Relaxed structures: WPd4

One point defect at a time was put into WPd4: H interstitial; C interstitial. The perfect cell has 35 atoms. Its lattice was held, and the atoms relaxed.

A neutral H interstitial in WPd4 (R-3m), 35-atom cell, relaxed in r2SCAN:
{"group": "R3", "cell": {"a": 7.331, "c": 33.943}, "sites": [["H", "3a", 0, 0, 0.543], ["Pd", "3a", 0, 0, 0.0298], ["Pd", "3a", 0, 0, 0.2276], ["Pd", "3a", 0, 0, 0.629], ["Pd", "3a", 0, 0, 0.8264], ["Pd", "9b", 0.0464, 0.8091, 0.2954], ["Pd", "9b", 0.0475, 0.8094, 0.6964], ["Pd", "9b", 0.0477, 0.8109, 0.8945], ["Pd", "9b", 0.0481, 0.8083, 0.4928], ["Pd", "9b", 0.1379, 0.4213, 0.2282], ["Pd", "9b", 0.1425, 0.4284, 0.0297], ["Pd", "9b", 0.1434, 0.4289, 0.6288], ["Pd", "9b", 0.1441, 0.4287, 0.8263], ["W", "3a", 0, 0, 0.4277], ["W", "9b", 0.0477, 0.8095, 0.0947], ["W", "9b", 0.1429, 0.4285, 0.428]]}

A neutral H interstitial in WPd4 (R-3m), 35-atom cell, relaxed in PBEsol:
{"group": "R3", "cell": {"a": 7.286, "c": 33.646}, "sites": [["H", "3a", 0, 0, 0.9677], ["Pd", "3a", 0, 0, 0.0575], ["Pd", "3a", 0, 0, 0.2554], ["Pd", "3a", 0, 0, 0.4582], ["Pd", "3a", 0, 0, 0.6564], ["Pd", "9b", 0.0465, 0.8091, 0.7239], ["Pd", "9b", 0.0475, 0.8094, 0.1249], ["Pd", "9b", 0.0481, 0.811, 0.3233], ["Pd", "9b", 0.0482, 0.808, 0.9218], ["Pd", "9b", 0.1389, 0.4229, 0.657], ["Pd", "9b", 0.1425, 0.4284, 0.4581], ["Pd", "9b", 0.1433, 0.4288, 0.0573], ["Pd", "9b", 0.144, 0.4288, 0.2552], ["W", "3a", 0, 0, 0.8564], ["W", "9b", 0.0477, 0.8095, 0.5234], ["W", "9b", 0.1429, 0.4285, 0.8567]]}

A neutral C interstitial in WPd4 (R-3m), 35-atom cell, relaxed in r2SCAN:
{"group": "R3", "cell": {"a": 7.331, "c": 33.943}, "sites": [["C", "3a", 0, 0, 0.5321], ["Pd", "3a", 0, 0, 0.03], ["Pd", "3a", 0, 0, 0.2274], ["Pd", "3a", 0, 0, 0.6305], ["Pd", "3a", 0, 0, 0.8266], ["Pd", "9b", 0.0454, 0.8089, 0.2955], ["Pd", "9b", 0.0467, 0.8085, 0.6967], ["Pd", "9b", 0.0495, 0.8049, 0.4938], ["Pd", "9b", 0.051, 0.8148, 0.8951], ["Pd", "9b", 0.1378, 0.4206, 0.2299], ["Pd", "9b", 0.1411, 0.4279, 0.0295], ["Pd", "9b", 0.1443, 0.4288, 0.6292], ["Pd", "9b", 0.1464, 0.4291, 0.8262], ["W", "3a", 0, 0, 0.4262], ["W", "9b", 0.0495, 0.8102, 0.0945], ["W", "9b", 0.1425, 0.4284, 0.4279]]}

A neutral C interstitial in WPd4 (R-3m), 35-atom cell, relaxed in PBEsol:
{"group": "R3", "cell": {"a": 7.286, "c": 33.646}, "sites": [["C", "3a", 0, 0, 0.9601], ["Pd", "3a", 0, 0, 0.0588], ["Pd", "3a", 0, 0, 0.2554], ["Pd", "3a", 0, 0, 0.4583], ["Pd", "3a", 0, 0, 0.6562], ["Pd", "9b", 0.0455, 0.8089, 0.7241], ["Pd", "9b", 0.0467, 0.8086, 0.125], ["Pd", "9b", 0.0497, 0.8043, 0.9225], ["Pd", "9b", 0.0507, 0.8144, 0.3238], ["Pd", "9b", 0.1377, 0.4206, 0.6585], ["Pd", "9b", 0.1413, 0.4279, 0.4579], ["Pd", "9b", 0.1442, 0.4288, 0.0577], ["Pd", "9b", 0.1459, 0.4293, 0.2551], ["W", "3a", 0, 0, 0.855], ["W", "9b", 0.049, 0.81, 0.5231], ["W", "9b", 0.1425, 0.4285, 0.8565]]}
